Computed properties of LiCu6In (P-6m2)

This crystal was built from AgCu6In (P-6m2) by replacing Ag by Li.

We optimised the atoms and lattice with plane-wave r2SCAN in our DFT code, keeping the symmetry. For comparison we relaxed it with the hybrid HSE06 (our DFT code) and PBEsol (our DFT code).

Computing times, on virtual CPUs of a shared AMD EPYC server
Method | k-points | One run
r2SCAN (our DFT code) | 8×8×8 | 62 s on 1 CPU
PBEsol (our DFT code) | 8×8×8 | 43 s on 1 CPU
r2SCAN-L (VASP) | 8×8×8 | not given
HSE06 (our DFT code) | 7×7×7 | 69 s on 6 CPUs
One run is the wall time to compute the 8-atom cell from scratch, at fixed geometry with those k-points, plus any analysis of its bands, orbitals and charges, which differs between methods.

The resistivity is only the part that phonons cause in a perfect, ordered crystal, by the Boltzmann equation with harmonic phonons and no thermal expansion. In tests, half of 74 compounds measured 1.1 to 2 times r2SCAN's value, or 1.2 to 2.1 times PBEsol's, in part from their defects. A quarter measured more, carbides often several times as much, and a few about a third less than was computed. The mean over directions is the inverse of the mean conductivity, and is near a polycrystal's value. HSE06 tends to make a metal's bands too wide and its moments too large, so a GGA is often nearer to measurement. The density of states is a broadened average over interpolated bands, and can be 20% or more from the value at the Fermi level itself.

data_LiCu6In
_symmetry_space_group_name_H-M 'P-6m2'
_symmetry_Int_Tables_number 187
_cell_length_a 5.284
_cell_length_b 5.284
_cell_length_c 4.271
_cell_angle_alpha 90
_cell_angle_beta 90
_cell_angle_gamma 120
loop_
_atom_site_label
_atom_site_fract_x
_atom_site_fract_y
_atom_site_fract_z
Cu1 0.176 0.352 0
Cu2 0.0056 0.5028 0.5
Li1 0.6667 0.3333 0
In1 0 0 0.5

At 0 K, r2SCAN finds no imaginary vibration in a supercell of 96 atoms.

Property | r2SCAN | HSE06 | PBEsol
Formation energy (eV/atom) | −0.002 | −0.050 | −0.001
Volume per atom (Å³) | 12.91 | 13.43 | 12.71
Resistivity from phonons at 300 K (mean over directions), in μΩ cm | 5.67 | n/a | 5.23
Bulk modulus (GPa) | n/a | 95 | 118
Density of states at E_F (states/eV per atom) | 0.22 | 0.17 | 0.23
Shear modulus (GPa) | n/a | n/a | 44

It has no band gap in r2SCAN, and the states at the Fermi level are mainly Cu s, Cu d and In p. It has none in HSE06 either.